Orthorhombic La3Rh2InGa2 from first principles

This crystal was modelled from La3Rh2In3 (P-62m) by replacing 66.7% of the In by Ga in an ordered pattern.

Method
PBEsol: plane-wave DFT, gave the structure
HSEsol: hybrid DFT, relaxed for itself
SevenNet-0: machine-learned potential, relaxed for itself
r2SCAN: meta-GGA DFT, relaxed for itself

Computing times, on virtual CPUs of a shared AMD EPYC server
Method | k-points | One run
PBEsol | 6×6×10 | 89 s on 1 CPU
r2SCAN | 6×6×10 | 89 s on 1 CPU
HSEsol | 5×5×8 | 90 s on 6 CPUs
SevenNet-0 | n/a | under 1 s on 1 CPU
One run is the wall time to compute the 8-atom cell from scratch, at fixed geometry with those k-points, plus any analysis of its bands, orbitals and charges, which differs between methods.

HSEsol tends to make a metal's bands too wide and its moments too large, so a GGA is often nearer to measurement. HSEsol is HSE06's screened hybrid on PBEsol in place of PBE. The density of states is a broadened average over interpolated bands, and can be 20% or more from the value at the Fermi level itself.

Properties
Formation energy (eV/atom): PBEsol gives −0.641, SevenNet-0 gives −0.712, r2SCAN gives −0.719
Volume per atom (Å³): PBEsol gives 23.29, HSEsol gives 23.40, SevenNet-0 gives 24.64, r2SCAN gives 24.22
Bulk modulus (GPa): PBEsol gives 72, SevenNet-0 gives 62
Density of states within 0.4 eV of E_F (states/eV per atom): PBEsol gives 0.79, HSEsol gives 0.60, r2SCAN gives 0.77
Shear modulus (GPa): PBEsol gives 20, SevenNet-0 gives 12
Debye temperature from elasticity (K): PBEsol gives 189, SevenNet-0 gives 149

It has no band gap in PBEsol. It has none in HSEsol either.

Stability
At 0 K, PBEsol finds no imaginary vibration at the zone centre, though r2SCAN finds a vibration that is very soft or unstable. Its PBEsol energy of mixing from La3Rh2In3 and La3Rh2Ga3 in the P-62m structure is −10 meV/atom.

Structure
data_La3Rh2InGa2
_symmetry_space_group_name_H-M 'Amm2'
_symmetry_Int_Tables_number 38
_cell_length_a 4.039
_cell_length_b 13.197
_cell_length_c 6.991
_cell_angle_alpha 90
_cell_angle_beta 90
_cell_angle_gamma 90
loop_
_atom_site_label
_atom_site_fract_x
_atom_site_fract_y
_atom_site_fract_z
Rh1 0.5 0.3402 0.0079
Ga1 0.5 0.36 0.3764
In1 0.5 0 0.2047
La1 0 0.2039 0.2035
La2 0 0 0.6196